Ba2SnAl (R3m)

Ba2SnAl was built from Ba2GaAl (R3m) by replacing Ga by Sn.

How was it computed?
The geometry is from r2SCAN (VASP, 520 eV cutoff) under symmetry constraints. Single-point runs followed with TM (VASP). Values from PBEsol (VASP) and the machine-learned potential PET-OMat-S follow a separate relaxation.

Computing times, on virtual CPUs of a shared Intel Xeon server
Method | k-points | One run
r2SCAN (VASP) | 9×9×9 | not given
r2SCAN (GPAW) | 9×9×9 | 18 min on 4 CPUs
PBEsol (VASP) | 9×9×9 | not given
TM (VASP) | 9×9×9 | not given
PET-OMat-S | n/a | under 1 s on 1 CPU
One run is the wall time to compute the 4-atom cell from scratch, at fixed geometry with those k-points, plus any analysis of its bands, orbitals and charges, which differs between methods.

In a related crystal, the density of states at E_F and mean Fermi velocity still moved on a denser k-mesh. The Fermi velocity is from interpolated bands, which at times puts it 10 to 20% too low. TM is Tao and Mo's meta-GGA, which comes from an expansion of the density matrix. The density of states is a broadened average over interpolated bands, and can be 20% or more from the value at the Fermi level itself.

What does the calculation predict?
Property | Method and value
Formation energy (eV/atom) | r2SCAN gives −0.451, PBEsol gives −0.387, PET-OMat-S gives −0.359
Volume per atom (Å³) | r2SCAN gives 43.78, PBEsol gives 41.44, PET-OMat-S gives 44.44
Density of states at E_F (states/eV per atom) | r2SCAN gives 0.69, PBEsol gives 0.81, TM gives 0.81
Mean Fermi velocity (10⁵ m/s) | r2SCAN gives 3.5, PBEsol gives 3.1, TM gives 3.1

It has no band gap in r2SCAN.

What is known of its stability?
At 0 K, PET-OMat-S finds it unstable against strain.

Where are the atoms?
The crystal is trigonal (R3m). Its primitive cell in extended XYZ format, in Å:
4
Lattice="4.6291 0 0 -2.3145 -4.0089 0 0 2.6726 -9.4357" pbc="T T T"
Al 2.315 -1.336 -2.902
Sn 0 -2.673 -2.154
Ba 2.315 -1.336 -9.362
Ba 0 0 -5.01